Relaxed structures: Sb4Se3Te3

The amount of Bi in a sheet of Sb4Se3Te3 was varied, by putting it in place of one Te atom (site 2 of 3) in cells of 40 and 20 atoms. In each cell the atoms and the in-plane lattice relaxed.

A sheet of Sb4Se3Te3, relaxed in PBE (VASP):
10
Lattice="4.1867 0 0 0 7.2569 0 0 0 20.1124" pbc="T T F"
Te 0 2.408 6.449
Se 2.093 6.056 6.718
Sb 2.093 1.159 8.179
Sb 0 4.868 8.236
Se 2.093 3.643 10.033
Se 0 7.249 10.056
Sb 0 2.43 11.874
Sb 2.093 6.047 11.858
Te 2.093 1.217 13.632
Te 0 4.836 13.634

Bi substituting for Te (site 2 of 3) in a sheet of Sb4Se3Te3, 8.33% Bi, spin-polarized, relaxed in PBE (VASP):
40
Lattice="8.3575 7.2789 0 -8.3575 7.2789 0 0 0 20.1124" pbc="T T F"
Te 0 9.638 6.425
Te 0 2.466 6.45
Te -4.178 9.715 6.457
Te 4.178 9.715 6.457
Se -6.277 6.11 6.715
Se -2.099 6.079 6.719
Se 2.099 6.079 6.719
Se 6.277 6.11 6.715
Sb -4.17 4.9 8.229
Sb 0 4.869 8.227
Sb 4.17 4.9 8.229
Sb -2.072 8.449 8.173
Sb 2.072 8.449 8.173
Sb -6.255 8.46 8.212
Sb 6.255 8.46 8.212
Sb 0 12.221 8.209
Se -2.1 3.652 10.007
Se 2.1 3.652 10.007
Se -4.244 7.304 10.016
Se 4.244 7.304 10.016
Se -2.089 10.923 10.04
Se 2.089 10.923 10.04
Se 0 14.489 9.993
Se 0 7.274 10.052
Sb -6.273 6.038 11.842
Sb 6.273 6.038 11.842
Sb -4.19 9.704 11.837
Sb 0 9.686 11.835
Sb 4.19 9.704 11.837
Sb -2.049 6.037 11.94
Sb 2.049 6.037 11.94
Sb 0 2.493 11.953
Te -4.18 4.834 13.624
Te 4.18 4.834 13.624
Te -6.28 8.489 13.617
Te -2.101 8.481 13.619
Te 2.101 8.481 13.619
Te 6.28 8.489 13.617
Te 0 12.1 13.615
Bi 0 4.856 13.82

Bi substituting for Te (site 2 of 3) in a sheet of Sb4Se3Te3, 16.7% Bi, spin-polarized, relaxed in PBE (VASP):
20
Lattice="4.1908 -7.2428 0 4.1908 7.2428 0 0 0 20.1124" pbc="T T F"
Te 4.191 2.392 6.41
Te 4.191 -4.868 6.457
Se 2.098 -1.193 6.72
Se 6.284 -1.193 6.72
Sb 4.191 -2.37 8.228
Sb 2.093 1.165 8.195
Sb 6.289 1.165 8.195
Sb 4.191 4.872 8.227
Se 4.191 7.24 9.892
Se 2.102 -3.607 10.039
Se 6.279 -3.607 10.039
Se 4.191 -0.025 10.068
Sb 4.191 -4.777 11.893
Sb 2.137 -1.232 11.902
Sb 6.244 -1.232 11.902
Sb 4.191 2.429 11.851
Te 2.086 1.213 13.604
Te 6.295 1.213 13.604
Te 4.191 4.833 13.617
Bi 4.191 -2.417 13.772
